Relaxed structures: Cu6Pb

In Cu6Pb, every Pb atom was replaced by Si, Ga or Sn. Each began in the structure of Cu6Pb, and the atoms and the lattice relaxed within its symmetry.

Cu6Pb (R-3m), relaxed in WC (GPAW):
{"group": "R-3m", "cell": {"a": 4.11, "c": 19.762}, "sites": [["Cu", "6c", 0, 0, 0.1423], ["Cu", "6c", 0, 0, 0.2642], ["Cu", "6c", 0, 0, 0.4384], ["Pb", "3a", 0, 0, 0]]}

Cu6Pb (R-3m), relaxed in r2SCAN-L (VASP):
{"group": "R-3m", "cell": {"a": 4.122, "c": 20.605}, "sites": [["Cu", "6c", 0, 0, 0.142], ["Cu", "6c", 0, 0, 0.2599], ["Cu", "6c", 0, 0, 0.4407], ["Pb", "3a", 0, 0, 0]]}

Cu6Pb (R-3m), relaxed in r2SCAN+SOC (our DFT code):
{"group": "R-3m", "cell": {"a": 4.102, "c": 19.917}, "sites": [["Cu", "6c", 0, 0, 0.1421], ["Cu", "6c", 0, 0, 0.2629], ["Cu", "6c", 0, 0, 0.4394], ["Pb", "3a", 0, 0, 0]]}

Cu6Pb (R-3m), relaxed in HSE06 (our DFT code):
{"group": "R-3m", "cell": {"a": 4.227, "c": 19.164}, "sites": [["Cu", "6c", 0, 0, 0.1437], ["Cu", "6c", 0, 0, 0.271], ["Cu", "6c", 0, 0, 0.4352], ["Pb", "3a", 0, 0, 0]]}

Cu6Pb (R-3m), relaxed in HISS+SOC (our DFT code) (doubtful: it relaxed to a cell whose proportions differ from the given one's by over 8%):
{"group": "R-3m", "cell": {"a": 4.23, "c": 18.89}, "sites": [["Cu", "6c", 0, 0, 0.1441], ["Cu", "6c", 0, 0, 0.2736], ["Cu", "6c", 0, 0, 0.4343], ["Pb", "3a", 0, 0, 0]]}

Cu6Pb (R-3m), relaxed in LDA (CP2K):
{"group": "R-3m", "cell": {"a": 4.061, "c": 19.415}, "sites": [["Cu", "6c", 0, 0, 0.1421], ["Cu", "6c", 0, 0, 0.265], ["Cu", "6c", 0, 0, 0.4379], ["Pb", "3a", 0, 0, 0]]}

Cu6Si (R-3m), unstable to distortion according to a learned potential, relaxed in r2SCAN+SOC (our DFT code):
{"group": "R-3m", "cell": {"a": 4.03, "c": 17.281}, "sites": [["Cu", "6c", 0, 0, 0.1407], ["Cu", "6c", 0, 0, 0.2869], ["Cu", "6c", 0, 0, 0.4298], ["Si", "3a", 0, 0, 0]]}

Cu6Si (R-3m), unstable to distortion according to a learned potential, relaxed in HISS+SOC (our DFT code):
{"group": "R-3m", "cell": {"a": 4.071, "c": 17.447}, "sites": [["Cu", "6c", 0, 0, 0.14], ["Cu", "6c", 0, 0, 0.2875], ["Cu", "6c", 0, 0, 0.4293], ["Si", "3a", 0, 0, 0]]}

Cu6Ga (R-3m), unstable to distortion according to a learned potential, relaxed in r2SCAN+SOC (our DFT code):
{"group": "R-3m", "cell": {"a": 4.063, "c": 17.432}, "sites": [["Cu", "6c", 0, 0, 0.1432], ["Cu", "6c", 0, 0, 0.2851], ["Cu", "6c", 0, 0, 0.4299], ["Ga", "3a", 0, 0, 0]]}

Cu6Ga (R-3m), unstable to distortion according to a learned potential, relaxed in HISS+SOC (our DFT code):
{"group": "R-3m", "cell": {"a": 4.112, "c": 17.598}, "sites": [["Cu", "6c", 0, 0, 0.1425], ["Cu", "6c", 0, 0, 0.2854], ["Cu", "6c", 0, 0, 0.4293], ["Ga", "3a", 0, 0, 0]]}

Cu6Sn (R-3m), relaxed in WC (GPAW):
{"group": "R-3m", "cell": {"a": 4.159, "c": 18.178}, "sites": [["Cu", "6c", 0, 0, 0.1445], ["Cu", "6c", 0, 0, 0.2779], ["Cu", "6c", 0, 0, 0.4322], ["Sn", "3a", 0, 0, 0]]}

Cu6Sn (R-3m), relaxed in r2SCAN-L (VASP):
{"group": "R-3m", "cell": {"a": 4.196, "c": 18.39}, "sites": [["Cu", "6c", 0, 0, 0.1445], ["Cu", "6c", 0, 0, 0.2773], ["Cu", "6c", 0, 0, 0.4324], ["Sn", "3a", 0, 0, 0]]}

Cu6Sn (R-3m), relaxed in r2SCAN+SOC (our DFT code):
{"group": "R-3m", "cell": {"a": 4.159, "c": 18.182}, "sites": [["Cu", "6c", 0, 0, 0.1445], ["Cu", "6c", 0, 0, 0.2775], ["Cu", "6c", 0, 0, 0.4323], ["Sn", "3a", 0, 0, 0]]}

Cu6Sn (R-3m), relaxed in HSE06 (our DFT code):
{"group": "R-3m", "cell": {"a": 4.22, "c": 18.323}, "sites": [["Cu", "6c", 0, 0, 0.1446], ["Cu", "6c", 0, 0, 0.2794], ["Cu", "6c", 0, 0, 0.4314], ["Sn", "3a", 0, 0, 0]]}

Cu6Sn (R-3m), relaxed in HISS+SOC (our DFT code):
{"group": "R-3m", "cell": {"a": 4.214, "c": 18.224}, "sites": [["Cu", "6c", 0, 0, 0.1445], ["Cu", "6c", 0, 0, 0.2803], ["Cu", "6c", 0, 0, 0.4309], ["Sn", "3a", 0, 0, 0]]}

Cu6Sn (R-3m), relaxed in LDA (CP2K):
{"group": "R-3m", "cell": {"a": 4.108, "c": 18.036}, "sites": [["Cu", "6c", 0, 0, 0.1444], ["Cu", "6c", 0, 0, 0.2771], ["Cu", "6c", 0, 0, 0.4324], ["Sn", "3a", 0, 0, 0]]}

Cu6Ga (R-3m), held on the lattice of Cu6Pb, relaxed in r2SCAN (our DFT code):
{"group": "R-3m", "cell": {"a": 4.102, "c": 19.989}, "sites": [["Cu", "6c", 0, 0, 0.1462], ["Cu", "6c", 0, 0, 0.2822], ["Cu", "6c", 0, 0, 0.4343], ["Ga", "3a", 0, 0, 0]]}

Cu6Ga (R-3m), held on the lattice of Cu6Pb, relaxed in PBEsol (our DFT code):
{"group": "R-3m", "cell": {"a": 4.085, "c": 19.801}, "sites": [["Cu", "6c", 0, 0, 0.1461], ["Cu", "6c", 0, 0, 0.2824], ["Cu", "6c", 0, 0, 0.4339], ["Ga", "3a", 0, 0, 0]]}

Cu6Ga (R-3m), held on the lattice of Cu6Pb, relaxed in r2SCAN+SOC (our DFT code):
{"group": "R-3m", "cell": {"a": 4.102, "c": 19.919}, "sites": [["Cu", "6c", 0, 0, 0.1461], ["Cu", "6c", 0, 0, 0.2827], ["Cu", "6c", 0, 0, 0.434], ["Ga", "3a", 0, 0, 0]]}

Cu6Ga (R-3m), held on the lattice of Cu6Pb, relaxed in HISS+SOC (our DFT code) (doubtful: it relaxed to a cell whose proportions differ from the given one's by over 8%):
{"group": "R-3m", "cell": {"a": 4.23, "c": 18.891}, "sites": [["Cu", "6c", 0, 0, 0.1429], ["Cu", "6c", 0, 0, 0.2859], ["Cu", "6c", 0, 0, 0.4298], ["Ga", "3a", 0, 0, 0]]}
